Relaxed structures: Ni7Si4

The amount of Ga in Ni7Si4 was varied, by putting it in place of one Si atom (11-fold site) in cells of 33 and 11 atoms. In each cell the atoms and the lattice relaxed.

Ni7Si4 (P-6m2), relaxed in LAK (VASP):
{"group": "P-6m2", "cell": {"a": 3.865, "c": 9.872}, "sites": [["Ni", "1f", "2/3", "1/3", 0.5], ["Ni", "2g", 0, 0, 0.1202], ["Ni", "2g", 0, 0, 0.3733], ["Ni", "2h", "1/3", "2/3", 0.2446], ["Si", "1c", "1/3", "2/3", 0], ["Si", "1d", "1/3", "2/3", 0.5], ["Si", "2i", "2/3", "1/3", 0.2462]]}

Ga substituting for Si (11-fold site) in Ni7Si4 (P-6m2), 8.33% Ga, relaxed in PBEsol (VASP):
{"group": "P-62m", "cell": {"a": 6.643, "c": 9.7}, "sites": [["Ga", "1b", 0, 0, 0.5], ["Ni", "2e", 0, 0, 0.2369], ["Ni", "3g", 0, 0.3413, 0.5], ["Ni", "4h", "1/3", "2/3", 0.244], ["Ni", "6i", 0, 0.6636, 0.1202], ["Ni", "6i", 0, 0.6662, 0.3716], ["Si", "1a", 0, 0, 0], ["Si", "2c", "1/3", "2/3", 0], ["Si", "2d", "1/3", "2/3", 0.5], ["Si", "6i", 0, 0.3325, 0.2454]]}

Ga substituting for Si (11-fold site) in Ni7Si4 (P-6m2), 8.33% Ga, relaxed in PBE (CP2K):
{"group": "P-62m", "cell": {"a": 6.716, "c": 9.847}, "sites": [["Ga", "1b", 0, 0, 0.5], ["Ni", "2e", 0, 0, 0.2341], ["Ni", "3g", 0, 0.6574, 0.5], ["Ni", "4h", "1/3", "2/3", 0.2437], ["Ni", "6i", 0, 0.3332, 0.371], ["Ni", "6i", 0, 0.3377, 0.1196], ["Si", "1a", 0, 0, 0], ["Si", "2c", "1/3", "2/3", 0], ["Si", "2d", "1/3", "2/3", 0.5], ["Si", "6i", 0, 0.6677, 0.2478]]}

Ga substituting for Si (11-fold site) in Ni7Si4 (P-6m2), 25% Ga, relaxed in PBEsol (VASP):
11
Lattice="-1.9284 3.34 0 -1.9284 -3.34 0 0 0 9.7429" pbc="T T T"
Si -1.928 -1.113 0
Ni 0 0 1.165
Ni -1.928 -1.113 2.305
Si -1.928 1.113 2.444
Ni 0 0 3.598
Ga -1.928 -1.113 4.871
Ni -1.928 1.113 4.871
Ni 0 0 6.145
Si -1.928 1.113 7.299
Ni -1.928 -1.113 7.438
Ni 0 0 8.577

Ga substituting for Si (11-fold site) in Ni7Si4 (P-6m2), 25% Ga, relaxed in PBE (GPAW):
11
Lattice="-1.9524 3.3816 0 -1.9524 -3.3816 0 0 0 9.9253" pbc="T T T"
Si -1.952 -1.127 0
Ni 0 0 1.179
Ni -1.952 -1.127 2.326
Si -1.952 1.127 2.521
Ni 0 0 3.655
Ga -1.952 -1.127 4.963
Ni -1.952 1.127 4.963
Ni 0 0 6.27
Si -1.952 1.127 7.404
Ni -1.952 -1.127 7.599
Ni 0 0 8.746

Ga substituting for Si (11-fold site) in Ni7Si4 (P-6m2), 25% Ga, relaxed in LAK (VASP):
11
Lattice="-1.9532 3.3831 0 -1.9532 -3.3831 0 0 0 9.9573" pbc="T T T"
Si -1.953 -1.128 0
Ni 0 0 1.182
Ni -1.953 -1.128 2.323
Si -1.953 1.128 2.548
Ni 0 0 3.664
Ga -1.953 -1.128 4.979
Ni -1.953 1.128 4.979
Ni 0 0 6.294
Si -1.953 1.128 7.409
Ni -1.953 -1.128 7.634
Ni 0 0 8.776
